Orthorhombic BaLaAuTe3 from first principles

The starting structure is a calculated one from the Alexandria database (agm002244492).

Method
VASP relaxed the cell in HSE06, with PBE PAW potentials (Te_GW, Ba_sv_GW, La, Au), a 520 eV cutoff, Gaussian smearing of 0.02 eV, 25% exact exchange screened at 0.2 1/Å, and energies, forces and stresses corrected to twice the k-points along each axis by r2SCAN's change. A copy was also relaxed with r2SCAN (VASP) and the machine-learned potential MACE-MPA-0.

Computing times, on virtual CPUs of a shared Intel Xeon server
Method | k-points | One run
HSE06 (VASP) | 3×3×1 | 6.7 min on 16 CPUs
r2SCAN (VASP) | 6×6×2 | 4.5 min on 16 CPUs
TM (VASP) | 6×6×2 | 16 min on 4 CPUs
HSEsol (VASP) | 4×4×1 | 11 min on 16 CPUs
MACE-MPA-0 | n/a | under 1 s on 1 CPU
One run is the wall time to compute the 12-atom cell from scratch, at fixed geometry with those k-points, plus any analysis of its bands, orbitals and charges, which differs between methods. Semilocal runs correct the energies, forces and stresses of HSE06 (VASP) for a coarse k-mesh, and a single run's time leaves them out.

Spin-orbit coupling is left out of the properties listed below, though the crystal holds Te. The HSE06 k-mesh is coarse, which can put its gap about 0.1 eV off.

Structure
Orthorhombic, Cmcm (No. 63), with a = 4.572 Å, b = 15.162 Å, c = 11.805 Å
Te 4c (0, 0.0808, 1/4), 8f (0, 0.3575, 0.0628)
Ba 4c (0, 0.2454, 3/4)
La 4a (0, 0, 0)
Au 4c (0, 0.4692, 1/4)

Ba has 6 Te at 3.49 to 3.54 Å; La has 6 Te at 3.20 to 3.23 Å.

Stability
At 0 K, PBEsol in the program VASP finds no imaginary vibration at the zone centre, though MACE-MPA-0 finds a vibration that is very soft or unstable.

Properties
Property | HSE06 | r2SCAN | MACE-MPA-0
Band gap (eV) | 1.43 | 1.17 | n/a
Formation energy (eV/atom) | −1.530 | −1.547 | −1.344
Volume per atom (Å³) | 34.10 | 34.38 | 34.64
Bulk modulus (GPa) | n/a | n/a | 31
Shear modulus (GPa) | n/a | n/a | 12
Debye temperature from elasticity (K) | n/a | n/a | 137

In HSE06 the gap is indirect; the valence edge is mainly Te p. PBEsol in the program VASP disagrees on the band gap, giving 0.72 eV.